Relaxed structures: RuSn2

In RuSn2, one Ru atom in 8 was replaced by Sr, Y or Rh. All runs used one cell of 24 atoms, in which the atoms and the lattice relaxed.

Sr substituting for Ru in RuSn2 (I4/mcm), 1 in 8, relaxed in r2SCAN:
{"group": "I422", "cell": {"a": 9.204, "c": 11.86}, "sites": [["Ru", "2b", 0, 0, 0.5], ["Ru", "4c", 0, 0.5, 0], ["Ru", "4d", 0, 0.5, 0.25], ["Ru", "4e", 0, 0, 0.2551], ["Sn", "16k", 0.0874, 0.2515, 0.3787], ["Sn", "16k", 0.0906, 0.2666, 0.8563], ["Sr", "2a", 0, 0, 0]]}

Sr substituting for Ru in RuSn2 (I4/mcm), 1 in 8, relaxed in PBEsol:
{"group": "I422", "cell": {"a": 9.156, "c": 11.714}, "sites": [["Ru", "2b", 0, 0, 0.5], ["Ru", "4c", 0, 0.5, 0], ["Ru", "4d", 0, 0.5, 0.25], ["Ru", "4e", 0, 0, 0.2542], ["Sn", "16k", 0.0876, 0.251, 0.3782], ["Sn", "16k", 0.0903, 0.2658, 0.8579], ["Sr", "2a", 0, 0, 0]]}

Sr substituting for Ru in RuSn2 (I4/mcm), 1 in 8, relaxed in HSE06:
{"group": "I422", "cell": {"a": 9.147, "c": 11.787}, "sites": [["Ru", "2b", 0, 0, 0.5], ["Ru", "4c", 0, 0.5, 0], ["Ru", "4d", 0, 0.5, 0.25], ["Ru", "4e", 0, 0, 0.2529], ["Sn", "16k", 0.0875, 0.2517, 0.379], ["Sn", "16k", 0.0899, 0.2667, 0.8568], ["Sr", "2a", 0, 0, 0]]}

Y substituting for Ru in RuSn2 (I4/mcm), 1 in 8, relaxed in r2SCAN:
{"group": "I422", "cell": {"a": 9.213, "c": 11.655}, "sites": [["Ru", "2b", 0, 0, 0.5], ["Ru", "4c", 0, 0.5, 0], ["Ru", "4d", 0, 0.5, 0.25], ["Ru", "4e", 0, 0, 0.245], ["Sn", "16k", 0.086, 0.2483, 0.3758], ["Sn", "16k", 0.0911, 0.2663, 0.8616], ["Y", "2a", 0, 0, 0]]}

Y substituting for Ru in RuSn2 (I4/mcm), 1 in 8, relaxed in PBEsol:
{"group": "I422", "cell": {"a": 9.167, "c": 11.518}, "sites": [["Ru", "2b", 0, 0, 0.5], ["Ru", "4c", 0, 0.5, 0], ["Ru", "4d", 0, 0.5, 0.25], ["Ru", "4e", 0, 0, 0.2458], ["Sn", "16k", 0.0864, 0.2486, 0.3756], ["Sn", "16k", 0.0907, 0.2653, 0.8633], ["Y", "2a", 0, 0, 0]]}

Y substituting for Ru in RuSn2 (I4/mcm), 1 in 8, relaxed in HSE06:
{"group": "I422", "cell": {"a": 9.158, "c": 11.607}, "sites": [["Ru", "2b", 0, 0, 0.5], ["Ru", "4c", 0, 0.5, 0], ["Ru", "4d", 0, 0.5, 0.25], ["Ru", "4e", 0, 0, 0.242], ["Sn", "16k", 0.0861, 0.2481, 0.3761], ["Sn", "16k", 0.0904, 0.2666, 0.8615], ["Y", "2a", 0, 0, 0]]}

Rh substituting for Ru in RuSn2 (I4/mcm), 1 in 8, relaxed in r2SCAN:
{"group": "I422", "cell": {"a": 9.033, "c": 11.524}, "sites": [["Rh", "2a", 0, 0, 0], ["Ru", "2b", 0, 0, 0.5], ["Ru", "4c", 0, 0.5, 0], ["Ru", "4d", 0, 0.5, 0.25], ["Ru", "4e", 0, 0, 0.249], ["Sn", "16k", 0.0861, 0.2512, 0.8738], ["Sn", "16k", 0.0871, 0.2501, 0.3756]]}

Rh substituting for Ru in RuSn2 (I4/mcm), 1 in 8, relaxed in PBEsol:
{"group": "I422", "cell": {"a": 8.998, "c": 11.409}, "sites": [["Rh", "2a", 0, 0, 0], ["Ru", "2b", 0, 0, 0.5], ["Ru", "4c", 0, 0.5, 0], ["Ru", "4d", 0, 0.5, 0.25], ["Ru", "4e", 0, 0, 0.2491], ["Sn", "16k", 0.0867, 0.251, 0.874], ["Sn", "16k", 0.0874, 0.25, 0.3755]]}

Rh substituting for Ru in RuSn2 (I4/mcm), 1 in 8, relaxed in HSE06:
{"group": "I422", "cell": {"a": 8.976, "c": 11.486}, "sites": [["Rh", "2a", 0, 0, 0], ["Ru", "2b", 0, 0, 0.5], ["Ru", "4c", 0, 0.5, 0], ["Ru", "4d", 0, 0.5, 0.25], ["Ru", "4e", 0, 0, 0.2484], ["Sn", "16k", 0.0854, 0.2515, 0.8738], ["Sn", "16k", 0.0862, 0.25, 0.3756]]}
